CeB3C3 (R3m)

This crystal was derived from LaB3C3 (R3m; itself made from LaB6 by substitution) by replacing La by Ce.

PBEsol: plane-wave DFT (VASP), gave the structure
PET-OMat-S: machine-learned potential, relaxed for itself
r2SCAN: meta-GGA DFT (our DFT code), relaxed for itself
LDA: plane-wave DFT (GPAW), relaxed for itself

Computing times, on virtual CPUs of a shared Intel Xeon (Granite Rapids) server
Method | k-points | One run
PBEsol (VASP) | 10×10×10 | not given
LDA (GPAW) | 10×10×10 | 1.8 min on 6 CPUs
r2SCAN (our DFT code) | 10×10×10 | not given
PET-OMat-S | n/a | under 1 s on 1 CPU
One run is the wall time to compute the 7-atom cell from scratch, at fixed geometry with those k-points, plus any analysis of its bands, orbitals and charges, which differs between methods.

A machine-learned potential finds that this structure, once disturbed, distorts and gains at least 8 meV per atom. The density of states is a broadened average over interpolated bands, and can be 20% or more from the value at the Fermi level itself. The orbitals' densities at the program's own Fermi level add up to more than the PBEsol density of states. Two such values in three are over 10% too low, and some by half. The formation energy's elemental references include diamond-cubic C. PBEsol: Without U the 4f levels lie too near the Fermi level. r2SCAN: Without U the 4f levels lie too near the Fermi level. The spins were started parallel, and another order may lie lower.

The crystal is trigonal, R3m (No. 160, hexagonal axes), with a = 6.023 Å, c = 6.295 Å. Its sites are B 9b (0.2199, 0.1099, 0.559); C 9b (0.0380, 0.5190, 0.100); Ce 3a (0, 0, 0.022).

Method | Formation energy (eV/atom) | Spin moment per atom (μB) | Volume per atom (Å³) | Density of states at E_F (states/eV per atom)
PBEsol | −0.092 | 0.02 | 9.42 | 0.53
PET-OMat-S | −0.141 | n/a | 9.74 | n/a
r2SCAN | n/a | 0.12 | n/a | 0.22
LDA | −0.082 | 0.00 | 9.22 | 0.51

It has no band gap in PBEsol, and the states at the Fermi level are mainly Ce f.

At 0 K, PET-OMat-S finds it unstable, with imaginary vibration at the zone centre (down to 100i cm⁻¹).